Relaxed structures: BaPdCuSi

Films of BaPdCuSi with (11-20) faces were cut to different thicknesses. Each has the bulk's composition, and bare surfaces. The in-plane lattice was held at the bulk's, and all atoms relaxed.

BaPdCuSi (R3m), relaxed in PBEsol (GPAW):
{"group": "R3m", "cell": {"a": 4.228, "c": 16.864}, "sites": [["Ba", "3a", 0, 0, 0], ["Cu", "3a", 0, 0, 0.1894], ["Pd", "3a", 0, 0, 0.8076], ["Si", "3a", 0, 0, 0.4971]]}

The (11-20) surface of BaPdCuSi (R3m), 4.2 Å film, relaxed in r2SCAN (VASP):
8
Lattice="6.1741 0.0122 0 -2.9448 6.7546 0 0 0 15.1099" pbc="T T F"
Ba -1.453 3.398 6.359
Pd 1.651 4.936 6.446
Cu 1.649 1.841 6.528
Si 3.089 0.016 6.899
Si 1.617 3.393 8.211
Cu 0.176 5.218 8.582
Pd 3.123 1.559 8.664
Ba 0.02 0.021 8.751

The (11-20) surface of BaPdCuSi (R3m), 4.2 Å film, relaxed in PBEsol (GPAW):
8
Lattice="6.1282 0.0088 0 -2.9267 6.713 0 0 0 15.1099" pbc="T T F"
Ba -1.448 3.384 6.398
Pd 1.577 4.785 6.444
Cu 1.694 1.944 6.489
Si 3.069 0.009 6.798
Si 1.606 3.366 8.312
Cu 0.231 5.301 8.621
Ba 0.016 0.027 8.712
Pd 3.041 1.429 8.666

The (11-20) surface of BaPdCuSi (R3m), 6.3 Å film, relaxed in r2SCAN (VASP):
12
Lattice="6.1741 0.0122 0 -2.9448 6.7546 0 0 0 17.2198" pbc="T T F"
Ba 4.574 3.516 6.107
Si 3.098 0.021 6.635
Cu 1.831 2.008 6.652
Pd 1.272 4.547 6.683
Ba 0.016 0.046 8.61
Pd 3.453 1.42 8.61
Si 2.093 3.42 8.61
Cu 0.044 5.527 8.61
Pd 1.272 4.547 10.537
Si 3.098 0.021 10.585
Cu 1.831 2.008 10.568
Ba 4.574 3.516 11.113

The (11-20) surface of BaPdCuSi (R3m), 6.3 Å film, relaxed in PBEsol (GPAW):
12
Lattice="6.1282 0.0088 0 -2.9267 6.713 0 0 0 17.2198" pbc="T T F"
Ba 4.542 3.489 6.159
Si 3.08 0.014 6.645
Cu 1.798 1.997 6.646
Pd 1.293 4.537 6.665
Ba 0.015 0.036 8.61
Pd 3.415 1.413 8.61
Si 2.051 3.41 8.61
Cu 0.031 5.452 8.61
Si 3.08 0.014 10.575
Cu 1.798 1.997 10.573
Pd 1.293 4.537 10.554
Ba 4.542 3.489 11.061

The (11-20) surface of BaPdCuSi (R3m), 8.4 Å film, relaxed in r2SCAN (VASP):
16
Lattice="6.1741 0.0122 0 -2.9448 6.7546 0 0 0 19.3297" pbc="T T F"
Ba 4.607 3.415 5.998
Si 3.095 0.008 6.619
Cu 1.85 2.027 6.579
Pd 1.262 4.589 6.596
Ba 0.021 0.028 8.42
Si 1.785 3.421 8.568
Pd 3.176 1.368 8.687
Cu 0.249 5.536 8.712
Cu 1.721 2.159 10.618
Pd 1.704 4.745 10.643
Si 3.257 0.044 10.762
Ba -1.451 3.406 10.909
Pd 2.735 1.212 12.734
Si 1.623 3.385 12.71
Cu 0.377 5.405 12.751
Ba 6.079 0.038 13.332

The (11-20) surface of BaPdCuSi (R3m), 8.4 Å film, relaxed in PBEsol (GPAW):
16
Lattice="6.1282 0.0088 0 -2.9267 6.713 0 0 0 19.3297" pbc="T T F"
Ba 4.572 3.399 6.088
Cu 1.808 2.012 6.579
Pd 1.295 4.573 6.592
Si 0.143 6.712 6.632
Ba 0.019 0.023 8.445
Si 1.769 3.405 8.58
Pd 3.156 1.364 8.682
Cu 0.227 5.478 8.708
Cu 1.69 2.122 10.622
Pd 1.692 4.721 10.648
Si 3.232 0.049 10.749
Ba -1.444 3.379 10.885
Pd 2.759 1.216 12.737
Si 1.606 3.356 12.697
Cu 0.344 5.368 12.751
Ba 6.035 0.043 13.241
